Relaxed structures: BeLa3AlS7

In BeLa3AlS7, one S atom in 28 (site 1 of 3) was replaced by P, Te or Bi. All runs used one cell of 48 atoms, in which the atoms and the lattice relaxed.

BeLa3AlS7 (P63), relaxed in r2SCAN:
{"group": "P6_3", "cell": {"a": 10.199, "c": 5.987}, "sites": [["Al", "2a", 0, 0, 0.2162], ["Be", "2b", "1/3", "2/3", 0.5988], ["La", "6c", 0.141, 0.7495, 0.0114], ["S", "2b", "1/3", "2/3", 0.2481], ["S", "6c", 0.0783, 0.8631, 0.4592], ["S", "6c", 0.1125, 0.52, 0.727]]}

BeLa3AlS7 (P63), relaxed in r2SCAN+rVV10:
{"group": "P6_3", "cell": {"a": 10.148, "c": 5.951}, "sites": [["Al", "2a", 0, 0, 0.2794], ["Be", "2b", "1/3", "2/3", 0.4031], ["La", "6c", 0.1421, 0.391, 0.9906], ["S", "2b", "1/3", "2/3", 0.7542], ["S", "6c", 0.0792, 0.217, 0.5357], ["S", "6c", 0.1109, 0.5904, 0.2763]]}

P substituting for S (site 1 of 3) in BeLa3AlS7 (P63), 1 in 28, spin-polarized, relaxed in r2SCAN:
{"group": "P3", "cell": {"a": 10.198, "c": 12.022}, "sites": [["Al", "1a", 0, 0, 0.1433], ["Al", "1a", 0, 0, 0.3926], ["Al", "1a", 0, 0, 0.643], ["Al", "1a", 0, 0, 0.8934], ["Be", "1b", "1/3", "2/3", 0.1939], ["Be", "1b", "1/3", "2/3", 0.7007], ["Be", "1c", "2/3", "1/3", 0.4504], ["Be", "1c", "2/3", "1/3", 0.9508], ["La", "3d", 0.1396, 0.3898, 0.4974], ["La", "3d", 0.1412, 0.3912, 0.9925], ["La", "3d", 0.3914, 0.2508, 0.2444], ["La", "3d", 0.392, 0.2508, 0.7442], ["P", "1b", "1/3", "2/3", 0.3701], ["S", "1b", "1/3", "2/3", 0.8752], ["S", "1c", "2/3", "1/3", 0.1259], ["S", "1c", "2/3", "1/3", 0.6253], ["S", "3d", 0.0784, 0.215, 0.7713], ["S", "3d", 0.0786, 0.2153, 0.272], ["S", "3d", 0.1109, 0.592, 0.1329], ["S", "3d", 0.1123, 0.5927, 0.6374], ["S", "3d", 0.215, 0.1362, 0.0215], ["S", "3d", 0.2151, 0.1368, 0.522], ["S", "3d", 0.5197, 0.1124, 0.3862], ["S", "3d", 0.5201, 0.113, 0.8861]]}

P substituting for S (site 1 of 3) in BeLa3AlS7 (P63), 1 in 28, spin-polarized, relaxed in PBEsol:
{"group": "P3", "cell": {"a": 10.048, "c": 11.831}, "sites": [["Al", "1a", 0, 0, 0.1411], ["Al", "1a", 0, 0, 0.3906], ["Al", "1a", 0, 0, 0.6407], ["Al", "1a", 0, 0, 0.8911], ["Be", "1b", "1/3", "2/3", 0.1941], ["Be", "1b", "1/3", "2/3", 0.7007], ["Be", "1c", "2/3", "1/3", 0.4506], ["Be", "1c", "2/3", "1/3", 0.9512], ["La", "3d", 0.1419, 0.389, 0.4986], ["La", "3d", 0.1432, 0.39, 0.9942], ["La", "3d", 0.39, 0.2476, 0.2462], ["La", "3d", 0.3906, 0.2475, 0.7457], ["P", "1b", "1/3", "2/3", 0.3727], ["S", "1b", "1/3", "2/3", 0.8772], ["S", "1c", "2/3", "1/3", 0.128], ["S", "1c", "2/3", "1/3", 0.6272], ["S", "3d", 0.0805, 0.2195, 0.768], ["S", "3d", 0.0806, 0.2199, 0.2687], ["S", "3d", 0.1078, 0.5891, 0.1348], ["S", "3d", 0.109, 0.5899, 0.639], ["S", "3d", 0.2195, 0.1387, 0.0183], ["S", "3d", 0.2196, 0.1391, 0.5187], ["S", "3d", 0.5193, 0.1092, 0.3878], ["S", "3d", 0.5199, 0.1098, 0.8878]]}

P substituting for S (site 1 of 3) in BeLa3AlS7 (P63), 1 in 28, spin-polarized, relaxed in r2SCAN+rVV10:
{"group": "P3", "cell": {"a": 10.148, "c": 11.942}, "sites": [["Al", "1a", 0, 0, 0.1409], ["Al", "1a", 0, 0, 0.3903], ["Al", "1a", 0, 0, 0.6406], ["Al", "1a", 0, 0, 0.891], ["Be", "1b", "1/3", "2/3", 0.1948], ["Be", "1b", "1/3", "2/3", 0.7017], ["Be", "1c", "2/3", "1/3", 0.4514], ["Be", "1c", "2/3", "1/3", 0.9518], ["La", "3d", 0.1407, 0.3894, 0.4984], ["La", "3d", 0.1423, 0.3906, 0.9937], ["La", "3d", 0.3908, 0.2492, 0.2455], ["La", "3d", 0.3914, 0.2491, 0.7453], ["P", "1b", "1/3", "2/3", 0.3715], ["S", "1b", "1/3", "2/3", 0.8765], ["S", "1c", "2/3", "1/3", 0.1272], ["S", "1c", "2/3", "1/3", 0.6266], ["S", "3d", 0.0791, 0.2167, 0.7685], ["S", "3d", 0.0793, 0.217, 0.2691], ["S", "3d", 0.1092, 0.5899, 0.1346], ["S", "3d", 0.1106, 0.5907, 0.6392], ["S", "3d", 0.2167, 0.1373, 0.0187], ["S", "3d", 0.2168, 0.1378, 0.5192], ["S", "3d", 0.5201, 0.1107, 0.3879], ["S", "3d", 0.5206, 0.1114, 0.8878]]}

Te substituting for S (site 1 of 3) in BeLa3AlS7 (P63), 1 in 28, relaxed in r2SCAN:
{"group": "P3", "cell": {"a": 10.25, "c": 12.077}, "sites": [["Al", "1a", 0, 0, 0.1449], ["Al", "1a", 0, 0, 0.3908], ["Al", "1a", 0, 0, 0.6437], ["Al", "1a", 0, 0, 0.895], ["Be", "1b", "1/3", "2/3", 0.1741], ["Be", "1b", "1/3", "2/3", 0.7027], ["Be", "1c", "2/3", "1/3", 0.4495], ["Be", "1c", "2/3", "1/3", 0.952], ["La", "3d", 0.1261, 0.3809, 0.5082], ["La", "3d", 0.1383, 0.3896, 0.9891], ["La", "3d", 0.3915, 0.2555, 0.2457], ["La", "3d", 0.3933, 0.2549, 0.7455], ["S", "1b", "1/3", "2/3", 0.8752], ["S", "1c", "2/3", "1/3", 0.1268], ["S", "1c", "2/3", "1/3", 0.6253], ["S", "3d", 0.0755, 0.2134, 0.7708], ["S", "3d", 0.0761, 0.2141, 0.273], ["S", "3d", 0.111, 0.5942, 0.1247], ["S", "3d", 0.1141, 0.5977, 0.6402], ["S", "3d", 0.2134, 0.1403, 0.5232], ["S", "3d", 0.2135, 0.1365, 0.0214], ["S", "3d", 0.5168, 0.1152, 0.3856], ["S", "3d", 0.5188, 0.1158, 0.8854], ["Te", "1b", "1/3", "2/3", 0.3697]]}

Te substituting for S (site 1 of 3) in BeLa3AlS7 (P63), 1 in 28, relaxed in PBEsol:
{"group": "P3", "cell": {"a": 10.104, "c": 11.887}, "sites": [["Al", "1a", 0, 0, 0.1429], ["Al", "1a", 0, 0, 0.3892], ["Al", "1a", 0, 0, 0.6415], ["Al", "1a", 0, 0, 0.8928], ["Be", "1b", "1/3", "2/3", 0.1733], ["Be", "1b", "1/3", "2/3", 0.7028], ["Be", "1c", "2/3", "1/3", 0.4499], ["Be", "1c", "2/3", "1/3", 0.9526], ["La", "3d", 0.127, 0.3798, 0.5099], ["La", "3d", 0.1396, 0.3884, 0.991], ["La", "3d", 0.39, 0.2527, 0.2475], ["La", "3d", 0.3919, 0.2519, 0.7471], ["S", "1b", "1/3", "2/3", 0.8774], ["S", "1c", "2/3", "1/3", 0.1292], ["S", "1c", "2/3", "1/3", 0.6273], ["S", "3d", 0.0771, 0.2176, 0.7677], ["S", "3d", 0.0776, 0.2184, 0.2699], ["S", "3d", 0.1076, 0.5918, 0.1262], ["S", "3d", 0.1116, 0.5963, 0.6415], ["S", "3d", 0.2176, 0.1432, 0.5199], ["S", "3d", 0.2177, 0.1392, 0.0183], ["S", "3d", 0.5162, 0.1122, 0.3871], ["S", "3d", 0.5185, 0.1129, 0.8869], ["Te", "1b", "1/3", "2/3", 0.3706]]}

Te substituting for S (site 1 of 3) in BeLa3AlS7 (P63), 1 in 28, relaxed in r2SCAN+rVV10:
{"group": "P3", "cell": {"a": 10.203, "c": 11.994}, "sites": [["Al", "1a", 0, 0, 0.1423], ["Al", "1a", 0, 0, 0.3883], ["Al", "1a", 0, 0, 0.641], ["Al", "1a", 0, 0, 0.8924], ["Be", "1b", "1/3", "2/3", 0.1752], ["Be", "1b", "1/3", "2/3", 0.7038], ["Be", "1c", "2/3", "1/3", 0.4507], ["Be", "1c", "2/3", "1/3", 0.9532], ["La", "3d", 0.1263, 0.3805, 0.5095], ["La", "3d", 0.1389, 0.389, 0.9905], ["La", "3d", 0.3908, 0.2543, 0.247], ["La", "3d", 0.3926, 0.2534, 0.7468], ["S", "1b", "1/3", "2/3", 0.8768], ["S", "1c", "2/3", "1/3", 0.1284], ["S", "1c", "2/3", "1/3", 0.6268], ["S", "3d", 0.0759, 0.2149, 0.7679], ["S", "3d", 0.0764, 0.2157, 0.2697], ["S", "3d", 0.1094, 0.5925, 0.1266], ["S", "3d", 0.1128, 0.5965, 0.642], ["S", "3d", 0.215, 0.1417, 0.52], ["S", "3d", 0.2151, 0.1377, 0.0182], ["S", "3d", 0.517, 0.1137, 0.3874], ["S", "3d", 0.5191, 0.1143, 0.8872], ["Te", "1b", "1/3", "2/3", 0.3711]]}

Bi substituting for S (site 1 of 3) in BeLa3AlS7 (P63), 1 in 28, spin-polarized, relaxed in r2SCAN:
{"group": "P3", "cell": {"a": 10.247, "c": 12.12}, "sites": [["Al", "1a", 0, 0, 0.1456], ["Al", "1a", 0, 0, 0.3911], ["Al", "1a", 0, 0, 0.6443], ["Al", "1a", 0, 0, 0.8961], ["Be", "1b", "1/3", "2/3", 0.1661], ["Be", "1b", "1/3", "2/3", 0.703], ["Be", "1c", "2/3", "1/3", 0.4495], ["Be", "1c", "2/3", "1/3", 0.9523], ["Bi", "1b", "1/3", "2/3", 0.3633], ["La", "3d", 0.1244, 0.3797, 0.5123], ["La", "3d", 0.138, 0.3892, 0.9877], ["La", "3d", 0.3912, 0.256, 0.2461], ["La", "3d", 0.3935, 0.255, 0.7455], ["S", "1b", "1/3", "2/3", 0.8747], ["S", "1c", "2/3", "1/3", 0.127], ["S", "1c", "2/3", "1/3", 0.6248], ["S", "3d", 0.0753, 0.2132, 0.7712], ["S", "3d", 0.0763, 0.2143, 0.274], ["S", "3d", 0.1096, 0.5939, 0.1217], ["S", "3d", 0.1141, 0.5985, 0.6414], ["S", "3d", 0.2132, 0.1406, 0.5242], ["S", "3d", 0.2134, 0.1361, 0.022], ["S", "3d", 0.5163, 0.1146, 0.3856], ["S", "3d", 0.5189, 0.1163, 0.8851]]}

Bi substituting for S (site 1 of 3) in BeLa3AlS7 (P63), 1 in 28, spin-polarized, relaxed in PBEsol:
{"group": "P3", "cell": {"a": 10.101, "c": 11.929}, "sites": [["Al", "1a", 0, 0, 0.1437], ["Al", "1a", 0, 0, 0.3897], ["Al", "1a", 0, 0, 0.6421], ["Al", "1a", 0, 0, 0.894], ["Be", "1b", "1/3", "2/3", 0.1642], ["Be", "1b", "1/3", "2/3", 0.7028], ["Be", "1c", "2/3", "1/3", 0.4503], ["Be", "1c", "2/3", "1/3", 0.9531], ["Bi", "1b", "1/3", "2/3", 0.3634], ["La", "3d", 0.1248, 0.3784, 0.5139], ["La", "3d", 0.1393, 0.3879, 0.9893], ["La", "3d", 0.3896, 0.2535, 0.2481], ["La", "3d", 0.3921, 0.2521, 0.7471], ["S", "1b", "1/3", "2/3", 0.8768], ["S", "1c", "2/3", "1/3", 0.1296], ["S", "1c", "2/3", "1/3", 0.6269], ["S", "3d", 0.0768, 0.2173, 0.7681], ["S", "3d", 0.0777, 0.2187, 0.2712], ["S", "3d", 0.1063, 0.5914, 0.1233], ["S", "3d", 0.1116, 0.5974, 0.6425], ["S", "3d", 0.2174, 0.1436, 0.5209], ["S", "3d", 0.2176, 0.139, 0.019], ["S", "3d", 0.5155, 0.1117, 0.3872], ["S", "3d", 0.5186, 0.1135, 0.8866]]}

Bi substituting for S (site 1 of 3) in BeLa3AlS7 (P63), 1 in 28, spin-polarized, relaxed in r2SCAN+rVV10:
{"group": "P3", "cell": {"a": 10.2, "c": 12.036}, "sites": [["Al", "1a", 0, 0, 0.143], ["Al", "1a", 0, 0, 0.3887], ["Al", "1a", 0, 0, 0.6415], ["Al", "1a", 0, 0, 0.8935], ["Be", "1b", "1/3", "2/3", 0.1671], ["Be", "1b", "1/3", "2/3", 0.7041], ["Be", "1c", "2/3", "1/3", 0.4509], ["Be", "1c", "2/3", "1/3", 0.9536], ["Bi", "1b", "1/3", "2/3", 0.3645], ["La", "3d", 0.1243, 0.3793, 0.5136], ["La", "3d", 0.1386, 0.3885, 0.989], ["La", "3d", 0.3905, 0.2548, 0.2474], ["La", "3d", 0.3928, 0.2536, 0.7469], ["S", "1b", "1/3", "2/3", 0.8763], ["S", "1c", "2/3", "1/3", 0.1286], ["S", "1c", "2/3", "1/3", 0.6264], ["S", "3d", 0.0755, 0.2146, 0.7682], ["S", "3d", 0.0764, 0.2158, 0.2707], ["S", "3d", 0.1081, 0.5922, 0.1237], ["S", "3d", 0.1128, 0.5975, 0.6431], ["S", "3d", 0.2148, 0.1421, 0.5209], ["S", "3d", 0.215, 0.1376, 0.0187], ["S", "3d", 0.5165, 0.1132, 0.3874], ["S", "3d", 0.5192, 0.1148, 0.8869]]}
